Relaxed structures: NiAl7

Biaxial strain was applied to NiAl7 in the (001) plane. Positive strain is tensile. The atoms and the rest of the lattice relaxed, so that the only stress is the imposed one.

NiAl7 (I4/mmm), +1.2% biaxial strain in the (001) plane, relaxed in PBEsol:
{"group": "I4/mmm", "cell": {"a": 3.968, "c": 15.492}, "sites": [["Al", "2b", 0, 0, 0.5], ["Al", "4e", 0, 0, 0.2527], ["Al", "8g", 0, 0.5, 0.1158], ["Ni", "2a", 0, 0, 0]]}

NiAl7 (I4/mmm), +2.4% biaxial strain in the (001) plane, relaxed in PBEsol:
{"group": "I4/mmm", "cell": {"a": 4.015, "c": 15.402}, "sites": [["Al", "2b", 0, 0, 0.5], ["Al", "4e", 0, 0, 0.2525], ["Al", "8g", 0, 0.5, 0.1153], ["Ni", "2a", 0, 0, 0]]}

NiAl7 (I4/mmm), +3.6% biaxial strain in the (001) plane, relaxed in PBEsol:
{"group": "I4/mmm", "cell": {"a": 4.062, "c": 15.284}, "sites": [["Al", "2b", 0, 0, 0.5], ["Al", "4e", 0, 0, 0.2523], ["Al", "8g", 0, 0.5, 0.1149], ["Ni", "2a", 0, 0, 0]]}

NiAl7 (I4/mmm), +3.6% biaxial strain in the (001) plane, other dimensions held, relaxed in PBEsol:
{"group": "I4/mmm", "cell": {"a": 4.062, "c": 15.573}, "sites": [["Al", "2b", 0, 0, 0.5], ["Al", "4e", 0, 0, 0.2527], ["Al", "8g", 0, 0.5, 0.1147], ["Ni", "2a", 0, 0, 0]]}
